Relaxed structures: Mo4Se4TeS3

One point defect at a time was put into Mo4Se4TeS3: S-on-Se antisite (site 3 of 4); S vacancy (site 3 of 3); Se-on-S antisite (site 3 of 3). The perfect cell has 24 atoms. Its lattice was held, and the atoms relaxed.

A neutral S-on-Se antisite (site 3 of 4) in Mo4Se4TeS3 (Cm), 24-atom cell, relaxed in PBE+D3(BJ):
24
Lattice="3.2556 -5.6212 0.0022 -3.2556 -5.6212 0.0022 1.6278 -2.8057 -12.7383" pbc="T T T"
Se 1.626 -12.181 -11.153
Se 1.63 -6.56 -11.156
Se 0 -9.347 -11.112
Se 3.256 -9.346 -11.145
Te 0 -5.62 -8.147
Te 3.255 -5.622 -8.145
S 1.628 -8.432 -7.757
S 1.628 -2.811 -7.76
Mo -0.001 -9.334 -6.221
Mo -1.627 -6.596 -6.212
Mo 1.628 -6.595 -6.211
Mo 0.001 -3.713 -6.223
S 0.002 -11.237 -4.728
S 1.628 -8.443 -4.67
S -0.002 -5.616 -4.73
S 1.628 -2.819 -4.669
Se -0.001 -9.364 -1.77
Se 1.628 -6.556 -1.779
Se 0.001 -3.742 -1.772
S -1.628 -6.558 -1.613
Mo 0.016 -11.252 -0.093
Mo -1.628 -8.408 -0.083
Mo 1.628 -8.425 -0.083
Mo -0.016 -5.631 -0.095

A neutral S vacancy (site 3 of 3) in Mo4Se4TeS3 (Cm), 24-atom cell, relaxed in PBE+D3(BJ):
23
Lattice="3.2556 -5.6212 0.0022 -3.2556 -5.6212 0.0022 1.6278 -2.8057 -12.7383" pbc="T T T"
Se 1.628 -12.173 -11.151
Se 1.627 -6.553 -11.151
Se 0 -9.344 -11.141
Se 3.256 -9.344 -11.142
Te 0.007 -5.629 -8.124
Te 3.249 -5.629 -8.124
S 1.628 -8.421 -7.727
Mo -0.013 -9.312 -6.191
Mo -1.628 -6.65 -6.198
Mo 1.628 -6.598 -6.183
Mo 0.014 -3.691 -6.193
S 0.034 -11.229 -4.726
S 1.628 -8.487 -4.654
S -0.034 -5.608 -4.729
S 1.628 -2.835 -4.669
Se -0.001 -9.358 -1.77
Se -1.628 -6.553 -1.779
Se 1.628 -6.551 -1.78
Se 0.001 -3.738 -1.772
Mo 0 -11.238 -0.095
Mo -1.629 -8.42 -0.084
Mo 1.629 -8.421 -0.086
Mo 0 -5.617 -0.096

A neutral Se-on-S antisite (site 3 of 3) in Mo4Se4TeS3 (Cm), 24-atom cell, relaxed in PBE+D3(BJ):
24
Lattice="3.2556 -5.6212 0.0022 -3.2556 -5.6212 0.0022 1.6278 -2.8057 -12.7383" pbc="T T T"
Se 1.628 -12.18 -11.13
Se 0.002 -9.351 -11.121
Se 3.253 -9.351 -11.121
Se 1.628 -6.561 -11.13
Te 0.001 -5.62 -8.136
Te 3.255 -5.62 -8.136
Se 1.628 -2.81 -7.916
S 1.628 -8.43 -7.747
Mo 0.017 -9.34 -6.21
Mo -1.628 -6.576 -6.2
Mo 1.628 -6.595 -6.201
Mo -0.017 -3.719 -6.212
S -0.001 -11.235 -4.715
S 1.628 -8.439 -4.653
S 0.001 -5.614 -4.717
S 1.628 -2.819 -4.689
Se -1.629 -6.559 -1.759
Se 1.628 -6.558 -1.758
Se 0 -3.743 -1.753
Se -0.001 -9.365 -1.75
Mo -1.629 -8.427 -0.063
Mo 1.628 -8.427 -0.064
Mo 0 -5.623 -0.076
Mo 3.256 -5.624 -0.073
